Orthorhombic In3GaSe4 from first principles

In3GaSe4 was built from In3GaTe4 (Cmcm; itself made from InTe by substitution) by replacing Te by Se.

How was it computed?
The geometry is from HSE06 (our DFT code, 420 eV cutoff) under symmetry constraints. Single-point runs followed with mBEEF (VASP). Values from r2SCAN (our DFT code) and the machine-learned potential SevenNet-0 follow a separate relaxation.

Computing times, on virtual CPUs of a shared AMD EPYC server
Method | k-points | One run
HSE06 (our DFT code) | 4×4×2 | 88 s on 4 CPUs
r2SCAN (our DFT code) | 4×4×2 | 48 s on 2 CPUs
mBEEF (VASP) | 4×4×2 | not given
TPSS (VASP) | 4×4×2 | not given
HISS (our DFT code) | 3×3×2 | 1.8 min on 2 CPUs
SevenNet-0 | n/a | under 1 s on 1 CPU
One run is the wall time to compute the 16-atom cell from scratch, at fixed geometry with those k-points, plus any analysis of its bands, orbitals and charges, which differs between methods. Semilocal runs correct the energies, forces and stresses of HISS (our DFT code) for a coarse k-mesh, and a single run's time leaves them out.

mBEEF is a meta-GGA that was fitted to molecules, solids and adsorption together. mBEEF typically makes a semiconductor's gap 0.5 eV too narrow.

Where are the atoms?
{"space_group": "Cmcm (No. 63)", "abc_angstrom": [12.069, 6.573, 11.64], "angles": [90, 90, 90], "sites": [["Ga", "4c", 0, 0.0012, 0.25], ["In", "8e", 0.2099, 0, 0], ["In", "4c", 0, 0.4958, 0.25], ["Se", "8f", 0, 0.2302, 0.5866], ["Se", "8g", 0.1586, 0.2288, 0.25]]}

Ga has 4 Se at 2.43 to 2.44 Å.

What is known of its stability?
At 0 K, PBEsol in our DFT code finds it unstable, with imaginary vibration at the zone centre (down to 48i cm⁻¹).

What does the calculation predict?
Property | Method and value
Band gap (eV) | HSE06 gives 0.94, r2SCAN gives 0.62, mBEEF gives 0.77
Formation energy (eV/atom) | HSE06 gives −0.560, r2SCAN gives −0.586, SevenNet-0 gives −0.491
Volume per atom (Å³) | HSE06 gives 28.86, r2SCAN gives 28.31, SevenNet-0 gives 28.08
Harmonic-mean electron mass (m_e) | r2SCAN gives 0.463
Harmonic-mean hole mass (m_e) | r2SCAN gives 0.45
Highest TO phonon at Γ (cm⁻¹) | SevenNet-0 gives 234

Local-orbital LDA in the program CP2K disagrees on the band gap, giving 0.00 eV. PBEsol in our DFT code disagrees on the band gap, giving 0.00 eV.